Relaxed structures: InGaAl3N5

One point defect at a time was put into InGaAl3N5: N vacancy (next to 2 Al and 2 Ga); Al vacancy (site 2 of 3); Al vacancy (site 3 of 3). The perfect cell has 30 atoms. Its lattice was held, and the atoms relaxed.

A neutral N vacancy (next to 2 Al and 2 Ga) in InGaAl3N5 (Cm), 30-atom cell, spin-polarized, relaxed in PBEsol:
29
Lattice="5.3011 4.7872 -0.0116 -5.3011 4.7872 0.0116 -3.8703 0 6.8196" pbc="T T T"
Al 0.021 3.193 0.097
Al -5.28 4.786 0.109
Al 0.04 6.383 0.082
N 0.491 1.596 1.069
N 0.491 4.796 1.065
N 0.491 7.97 1.065
Al -2.889 3.183 1.276
Al 2.412 4.796 1.265
Al -2.936 6.383 1.308
N -2.385 1.596 2.187
N -2.376 4.796 2.158
N -2.376 7.97 2.158
Al -0.558 1.596 2.677
Al -0.549 4.792 2.669
Al -0.549 7.974 2.669
N -0.223 3.193 3.662
N -5.524 4.786 3.673
N -0.215 6.383 3.659
In -3.395 1.596 4.079
In -3.404 4.764 4.069
In -3.404 8.002 4.069
N -2.87 6.383 5.315
N -2.821 3.182 5.358
N -8.122 4.797 5.37
Ga -0.885 3.158 5.541
Ga -0.937 6.383 5.476
Ga -6.186 4.82 5.553
N -5.705 3.166 6.512
N -0.404 4.812 6.501

A neutral N vacancy (next to 2 Al and 2 Ga) in InGaAl3N5 (Cm), 30-atom cell, spin-polarized, relaxed in r2SCAN+rVV10:
29
Lattice="5.2889 4.7721 -0.0084 -5.2889 4.7721 0.0084 -3.8573 0 6.8109" pbc="T T T"
Al 0.022 3.183 0.097
Al -5.267 4.771 0.105
Al 0.04 6.363 0.073
N 0.49 1.591 1.07
N 0.49 4.783 1.063
N 0.49 7.942 1.063
Al -2.881 3.17 1.272
Al 2.407 4.783 1.263
Al -2.934 6.363 1.305
N -2.38 1.591 2.186
N -2.37 4.782 2.151
N -2.37 7.944 2.151
Al -0.558 1.591 2.673
Al -0.549 4.777 2.662
Al -0.549 7.949 2.662
N -0.224 3.185 3.653
N -5.513 4.769 3.661
N -0.214 6.363 3.651
In -3.383 1.591 4.079
In -3.395 4.746 4.064
In -3.395 7.979 4.064
N -2.86 6.363 5.307
N -2.809 3.174 5.357
N -8.097 4.779 5.366
Ga -0.871 3.151 5.545
Ga -0.932 6.363 5.468
Ga -6.16 4.803 5.554
N -5.686 3.145 6.507
N -0.397 4.808 6.498

A neutral Al vacancy (site 2 of 3) in InGaAl3N5 (Cm), 30-atom cell, spin-polarized, relaxed in r2SCAN:
29
Lattice="5.2984 4.7791 -0.0113 -5.2984 4.7791 0.0113 -3.8679 0 6.8286" pbc="T T T"
Al 0.075 3.186 0.114
Al -5.282 4.81 0.11
Al 0.016 6.341 0.099
N 0.201 7.965 1.045
N 0.512 1.6 1.069
N 0.512 4.772 1.069
Al 2.409 4.761 1.256
Al -2.89 6.391 1.267
N -2.408 7.965 2.206
N -2.306 1.404 2.292
N -2.306 4.968 2.292
Al -0.511 1.604 2.669
Al -0.511 4.768 2.669
Al -0.601 7.965 2.731
N -0.194 3.186 3.663
N -5.505 4.783 3.689
N -0.207 6.368 3.677
In -3.396 1.614 4.066
In -3.396 4.758 4.066
In -3.395 7.965 4.1
N -2.829 3.186 5.349
N -8.161 4.787 5.373
N -2.862 6.364 5.362
Ga -0.912 3.186 5.482
Ga -6.253 4.799 5.513
Ga -0.954 6.352 5.502
N -5.547 3.186 6.299
N -0.414 4.777 6.499
N -5.713 6.374 6.51

A neutral Al vacancy (site 2 of 3) in InGaAl3N5 (Cm), 30-atom cell, spin-polarized, relaxed in PBEsol:
29
Lattice="5.3011 4.7872 -0.0116 -5.3011 4.7872 0.0116 -3.8703 0 6.8196" pbc="T T T"
Al 0.062 3.191 0.112
Al -5.286 4.81 0.117
Al 0.015 6.36 0.105
N 0.208 7.979 1.043
N 0.511 1.603 1.065
N 0.511 4.78 1.065
Al 2.407 4.768 1.253
Al -2.894 6.402 1.265
N -2.413 7.979 2.208
N -2.306 1.402 2.292
N -2.306 4.981 2.292
Al -0.509 1.607 2.668
Al -0.509 4.776 2.668
Al -0.594 7.979 2.721
N -0.191 3.191 3.662
N -5.504 4.791 3.687
N -0.203 6.379 3.675
In -3.395 1.613 4.057
In -3.395 4.77 4.057
In -3.397 7.979 4.096
N -2.835 3.191 5.332
N -8.163 4.795 5.362
N -2.862 6.375 5.35
Ga -0.912 3.191 5.475
Ga -6.251 4.796 5.51
Ga -0.95 6.374 5.499
N -5.562 3.191 6.301
N -0.42 4.786 6.484
N -5.721 6.385 6.496

A neutral Al vacancy (site 2 of 3) in InGaAl3N5 (Cm), 30-atom cell, spin-polarized, relaxed in r2SCAN+rVV10:
29
Lattice="5.2889 4.7721 -0.0084 -5.2889 4.7721 0.0084 -3.8573 0 6.8109" pbc="T T T"
Al 0.071 3.181 0.117
Al -5.27 4.803 0.108
Al 0.019 6.332 0.1
N 0.212 7.953 1.045
N 0.513 1.598 1.068
N 0.513 4.765 1.068
Al 2.405 4.755 1.253
Al -2.884 6.38 1.261
N -2.401 7.953 2.198
N -2.303 1.411 2.278
N -2.303 4.952 2.278
Al -0.51 1.603 2.664
Al -0.51 4.76 2.664
Al -0.596 7.953 2.725
N -0.192 3.181 3.656
N -5.496 4.777 3.678
N -0.207 6.358 3.67
In -3.389 1.613 4.053
In -3.389 4.749 4.053
In -3.387 7.953 4.089
N -2.822 3.181 5.336
N -2.854 6.353 5.346
N -8.143 4.782 5.354
Ga -0.907 3.181 5.47
Ga -6.238 4.791 5.5
Ga -0.949 6.343 5.492
N -5.54 3.181 6.291
N -0.407 4.769 6.483
N -5.696 6.366 6.491

A neutral Al vacancy (site 3 of 3) in InGaAl3N5 (Cm), 30-atom cell, spin-polarized, relaxed in r2SCAN:
29
Lattice="5.2984 4.7791 -0.0113 -5.2984 4.7791 0.0113 -3.8679 0 6.8286" pbc="T T T"
Al 0.004 3.161 0.103
Al -5.25 4.779 0.098
Al 0.004 6.397 0.103
N 0.627 4.779 0.835
N 0.492 1.59 1.065
N 0.492 7.968 1.065
Al -2.894 3.151 1.283
Al 2.459 4.779 1.257
Al -2.894 6.407 1.283
N -2.374 1.578 2.182
N -2.612 4.779 2.157
N -2.374 7.98 2.182
Al -0.552 1.563 2.65
Al -0.552 7.995 2.65
N -5.499 4.779 3.69
N -0.17 2.965 3.799
N -0.17 6.593 3.799
In -3.396 1.573 4.057
In -3.37 4.779 4.115
In -3.396 7.985 4.057
N -2.855 3.167 5.36
N -8.136 4.779 5.354
N -2.855 6.391 5.36
Ga -0.944 3.184 5.527
Ga -6.219 4.779 5.512
Ga -0.944 6.374 5.527
N -5.71 3.193 6.546
N -0.375 4.779 6.498
N -5.71 6.365 6.546

A neutral Al vacancy (site 3 of 3) in InGaAl3N5 (Cm), 30-atom cell, spin-polarized, relaxed in PBEsol:
29
Lattice="5.3011 4.7872 -0.0116 -5.3011 4.7872 0.0116 -3.8703 0 6.8196" pbc="T T T"
Al 0.003 3.175 0.105
Al -5.253 4.787 0.101
Al 0.003 6.4 0.105
N 0.623 4.787 0.834
N 0.489 1.593 1.062
N 0.489 7.981 1.062
Al -2.897 3.161 1.288
Al 2.45 4.787 1.256
Al -2.897 6.413 1.288
N -2.377 1.581 2.183
N -2.602 4.787 2.154
N -2.377 7.994 2.183
Al -0.552 1.566 2.649
Al -0.552 8.008 2.649
N -5.497 4.787 3.692
N -0.165 2.969 3.797
N -0.165 6.606 3.797
In -3.403 1.576 4.051
In -3.368 4.787 4.097
In -3.403 7.998 4.051
N -2.854 3.176 5.346
N -8.139 4.787 5.34
N -2.854 6.398 5.346
Ga -0.941 3.19 5.517
Ga -6.22 4.787 5.507
Ga -0.941 6.385 5.517
N -5.716 3.198 6.535
N -0.377 4.787 6.485
N -5.716 6.376 6.535

A neutral Al vacancy (site 3 of 3) in InGaAl3N5 (Cm), 30-atom cell, spin-polarized, relaxed in r2SCAN+rVV10:
29
Lattice="5.2889 4.7721 -0.0084 -5.2889 4.7721 0.0084 -3.8573 0 6.8109" pbc="T T T"
Al 0.003 3.158 0.106
Al -5.241 4.772 0.096
Al 0.003 6.386 0.106
N 0.619 4.772 0.845
N 0.494 1.587 1.064
N 0.494 7.958 1.064
Al -2.886 3.147 1.278
Al 2.451 4.772 1.259
Al -2.886 6.397 1.278
N -2.368 1.576 2.175
N -2.594 4.772 2.15
N -2.368 7.968 2.175
Al -0.549 1.561 2.643
Al -0.549 7.983 2.643
N -5.485 4.772 3.677
N -0.17 2.97 3.785
N -0.17 6.575 3.785
In -3.389 1.57 4.047
In -3.389 7.974 4.047
In -3.359 4.772 4.102
N -2.848 3.163 5.347
N -8.117 4.772 5.337
N -2.848 6.381 5.347
Ga -0.94 3.182 5.513
Ga -6.203 4.772 5.495
Ga -0.94 6.362 5.513
N -5.696 3.186 6.524
N -0.372 4.772 6.484
N -5.696 6.358 6.524
